Computed properties of VNiGe2Si2 (F222)

This crystal was derived from TiNiGe2Si2 (F222; itself made from TiSi2 by substitution) by replacing Ti by V.

PBE: plane-wave DFT (GPAW), gave the structure
SevenNet-0: machine-learned potential, relaxed for itself
r2SCAN: meta-GGA DFT (VASP), at the PBE geometry

Computing times, on virtual CPUs of a shared server
Method | k-points | One run
PBE (GPAW) | 10×10×10 | 3.9 min on 8 CPUs
r2SCAN (VASP) | 10×10×10 | not given
SevenNet-0 | n/a | under 1 s on 1 CPU
One run is the wall time to compute the 6-atom cell from scratch, at fixed geometry with those k-points, plus any analysis of its bands, orbitals and charges, which differs between methods.

A machine-learned potential finds that this structure, once disturbed, distorts and gains at least 88 meV per atom. The density of states is a broadened average over interpolated bands, and can be 20% or more from the value at the Fermi level itself. The properties listed below are for a state with no moment on Ni.

The crystal is orthorhombic (F222). Its primitive cell in extended XYZ format, in Å:
6
Lattice="0 3.9952 4.5752 2.2857 0 4.5752 2.2857 3.9952 0" pbc="T T T"
Si 1.143 0.659 2.288
Si 1.143 3.336 2.288
V 3.429 5.993 6.863
Ni 2.286 3.995 4.575
Ge 2.286 6.651 4.575
Ge 2.286 1.34 4.575

Method | Formation energy (eV/atom) | Volume per atom (Å³) | Density of states at E_F (states/eV per atom)
PBE | 0.016 | 13.93 | 0.82
SevenNet-0 | −0.067 | 13.73 | n/a
r2SCAN | n/a | n/a | 0.72

It has no band gap in PBE, and the states at the Fermi level are mainly V d and Ni d.

At 0 K, SevenNet-0 finds it unstable against strain.